Relaxed structures: TaNbW2Si8

Films of TaNbW2Si8 with (010) faces were cut to different thicknesses. Each has the bulk's composition, and bare surfaces. Indices refer to the conventional cell of the ordered crystal (Cmm2). The in-plane lattice was held at the bulk's, and all atoms relaxed.

The (010) surface of TaNbW2Si8 (Cmm2), 4.0 Å film, relaxed in PBEsol (VASP):
12
Lattice="9.1361 0 0 0 4.5762 0 0 0 15.6586" pbc="T T F"
Si 0.048 0 6.609
Si 4.47 0 6.586
Si 2.382 2.288 6.589
Si 6.805 2.288 6.606
W 2.301 0 7.829
Ta 6.805 0 7.829
Nb 0.04 2.288 7.829
W 4.556 2.288 7.829
Si 0.048 0 9.049
Si 4.47 0 9.072
Si 2.382 2.288 9.069
Si 6.805 2.288 9.052

The (010) surface of TaNbW2Si8 (Cmm2), 8.0 Å film, relaxed in PBEsol (VASP):
24
Lattice="9.1361 0 0 0 4.5762 0 0 0 19.6452" pbc="T T F"
Si 4.452 0 6.626
Si 2.399 2.288 6.612
Si 0.088 0 6.674
Si 6.769 2.288 6.651
Ta 6.824 0 7.765
Nb 0.025 2.288 7.78
W 2.298 0 7.918
W 4.555 2.288 7.927
Si 0.01 0 9.194
Si 4.556 0 9.183
Si 2.29 2.288 9.178
Si 6.846 2.288 9.188
Si 2.29 0 10.467
Si 6.846 0 10.457
Si 0.01 2.288 10.451
Si 4.556 2.288 10.462
W 4.555 0 11.718
W 2.298 2.288 11.727
Nb 0.025 0 11.865
Ta 6.824 2.288 11.88
Si 2.399 0 13.033
Si 6.769 0 12.994
Si 0.088 2.288 12.971
Si 4.452 2.288 13.019

The (010) surface of TaNbW2Si8 (Cmm2), 12.0 Å film, relaxed in PBEsol (VASP):
36
Lattice="9.1361 0 0 0 4.5762 0 0 0 23.6318" pbc="T T F"
Si 4.422 0 6.63
Si 2.428 2.288 6.629
Si 6.748 2.288 6.639
Si 0.108 0 6.656
Ta 6.809 0 7.728
Nb 0.039 2.288 7.738
W 2.304 0 7.948
W 4.55 2.288 7.954
Si 4.573 0 9.193
Si 9.129 0 9.163
Si 2.274 2.288 9.19
Si 6.863 2.288 9.159
Si 2.303 0 10.507
Si 6.832 0 10.469
Si 0.024 2.288 10.47
Si 4.545 2.288 10.506
W 4.578 0 11.816
Nb 9.126 0 11.816
W 2.279 2.288 11.816
Ta 6.859 2.288 11.816
Si 2.303 0 13.125
Si 4.545 2.288 13.126
Si 6.832 0 13.163
Si 0.024 2.288 13.161
Si 4.573 0 14.439
Si 2.274 2.288 14.442
Si 9.129 0 14.469
Si 6.863 2.288 14.473
W 2.304 0 15.684
W 4.55 2.288 15.677
Ta 6.809 0 15.904
Nb 0.039 2.288 15.894
Si 0.108 0 16.975
Si 4.422 0 17.002
Si 2.428 2.288 17.003
Si 6.748 2.288 16.993
